Relaxed structures: Ge2Si

One point defect at a time was put into strained Ge2Si: Si vacancy; Ge vacancy (next to 2 Ge and 2 Si). The perfect cell has 36 atoms. Its lattice was held, and the atoms relaxed.

A neutral Si vacancy in Ge2Si (C2/m), under +0.5% of biaxial strain in the (001) plane ({311} on the underlying cubic axes), 36-atom cell, spin-polarized, relaxed in PBEsol (GPAW):
35
Lattice="-4.5773 -7.6311 0.0076 -8.0393 3.8152 0.0076 -4.5633 -1.3802 -10.0821" pbc="T T T"
Ge -13.198 -6.082 -9.422
Ge -14.357 -2.252 -9.422
Ge -7.456 -2.255 -9.448
Ge -10.855 -5.362 -9.035
Ge -12.007 -1.553 -9.035
Ge -5.115 -1.547 -9.003
Si -9.69 -7.106 -7.755
Si -10.844 -3.28 -7.781
Si -12.003 0.544 -7.755
Si -8.605 -2.603 -7.352
Si -7.475 -6.419 -7.344
Si -9.779 1.2 -7.344
Ge -14.37 -4.346 -6.107
Ge -7.441 -4.335 -6.103
Ge -8.596 -0.516 -6.103
Ge -12.019 -3.635 -5.7
Ge -5.119 -3.602 -5.636
Ge -6.257 0.161 -5.636
Ge -10.87 -5.345 -4.364
Ge -12.01 -1.576 -4.364
Ge -5.322 -1.61 -4.108
Ge -2.924 -0.884 -3.956
Ge -8.512 -4.61 -3.901
Ge -9.64 -0.88 -3.901
Si -7.402 -6.422 -2.734
Si -9.721 1.243 -2.734
Si -8.281 -2.504 -2.643
Si -5.184 -5.722 -2.317
Si -7.486 1.89 -2.317
Ge -5.306 -3.54 -1.218
Ge -6.378 0.006 -1.218
Ge -12.023 -3.636 -1.067
Ge -9.673 -2.926 -0.681
Ge -2.919 -2.945 -0.697
Ge -4.062 0.833 -0.697

A neutral Ge vacancy (next to 2 Ge and 2 Si) in Ge2Si (C2/m), under +0.5% of biaxial strain in the (001) plane ({311} on the underlying cubic axes), 36-atom cell, relaxed in PBEsol (GPAW):
35
Lattice="-4.5773 -7.6311 0.0076 -8.0393 3.8152 0.0076 -4.5633 -1.3802 -10.0821" pbc="T T T"
Ge -13.157 -6.056 -9.36
Ge -14.308 -2.251 -9.36
Ge -7.448 -2.253 -9.395
Ge -10.802 -5.364 -8.973
Ge -11.964 -1.522 -8.973
Ge -5.097 -1.542 -8.973
Si -9.608 -7.101 -7.713
Si -10.918 -3.302 -7.716
Si -11.933 0.586 -7.713
Si -8.671 -2.623 -7.336
Si -7.351 -6.475 -7.247
Si -9.707 1.316 -7.247
Ge -7.446 -4.339 -6.109
Ge -8.603 -0.515 -6.109
Ge -12.443 -3.764 -5.809
Ge -5.118 -3.619 -5.673
Ge -6.266 0.176 -5.673
Ge -10.989 -5.329 -4.442
Ge -12.1 -1.655 -4.442
Ge -5.077 -1.536 -4.37
Ge -2.698 -0.816 -4.147
Ge -8.605 -4.66 -3.957
Ge -9.746 -0.89 -3.957
Si -7.414 -6.422 -2.766
Si -9.73 1.236 -2.766
Si -8.558 -2.589 -2.712
Si -5.192 -5.731 -2.334
Si -6.315 -1.91 -2.308
Si -7.497 1.893 -2.334
Ge -12.075 -3.652 -1.075
Ge -5.165 -3.653 -1.084
Ge -6.323 0.178 -1.084
Ge -2.848 -2.93 -0.654
Ge -3.995 0.861 -0.654
Ge -9.723 -2.941 -0.625
